Relaxed structures: Co2CuIn2

A uniaxial stress strained Co2CuIn2 along [100]. Positive strain is tensile. Indices refer to the conventional cell of the ordered crystal (I4/mmm). The atoms and the rest of the lattice relaxed, so that the only stress is the imposed one.

Co2CuIn2 (I4/mmm), spin-polarized, relaxed in PBEsol (VASP):
{"group": "I4/mmm", "cell": {"a": 2.983, "c": 16.404}, "sites": [["Co", "4e", 0, 0, 0.2134], ["Cu", "2a", 0, 0, 0], ["In", "4e", 0, 0, 0.3894]]}

Co2CuIn2 (I4/mmm), -2.4% uniaxial strain along [100], spin-polarized, relaxed in PBEsol (VASP):
{"group": "Immm", "cell": {"a": 2.911, "b": 3.015, "c": 16.597}, "sites": [["Co", "4i", 0, 0, 0.2863], ["Cu", "2c", 0, 0, 0.5], ["In", "4i", 0, 0, 0.1107]]}

Co2CuIn2 (I4/mmm), -1.2% uniaxial strain along [100], spin-polarized, relaxed in PBEsol (VASP):
{"group": "Immm", "cell": {"a": 2.947, "b": 3.001, "c": 16.486}, "sites": [["Co", "4i", 0, 0, 0.2135], ["Cu", "2a", 0, 0, 0], ["In", "4i", 0, 0, 0.3894]]}

Co2CuIn2 (I4/mmm), +1.2% uniaxial strain along [100], spin-polarized, relaxed in PBEsol (VASP):
{"group": "Immm", "cell": {"a": 2.969, "b": 3.019, "c": 16.297}, "sites": [["Co", "4i", 0, 0, 0.2134], ["Cu", "2a", 0, 0, 0], ["In", "4i", 0, 0, 0.3894]]}

Co2CuIn2 (I4/mmm), +2.4% uniaxial strain along [100], spin-polarized, relaxed in PBEsol (VASP):
{"group": "Immm", "cell": {"a": 2.956, "b": 3.054, "c": 16.185}, "sites": [["Co", "4i", 0, 0, 0.2134], ["Cu", "2a", 0, 0, 0], ["In", "4i", 0, 0, 0.3894]]}

Co2CuIn2 (I4/mmm), +2.4% uniaxial strain along [100], other dimensions held, spin-polarized, relaxed in PBEsol (VASP):
{"group": "Immm", "cell": {"a": 2.983, "b": 3.054, "c": 16.403}, "sites": [["Co", "4i", 0, 0, 0.286], ["Cu", "2c", 0, 0, 0.5], ["In", "4i", 0, 0, 0.111]]}
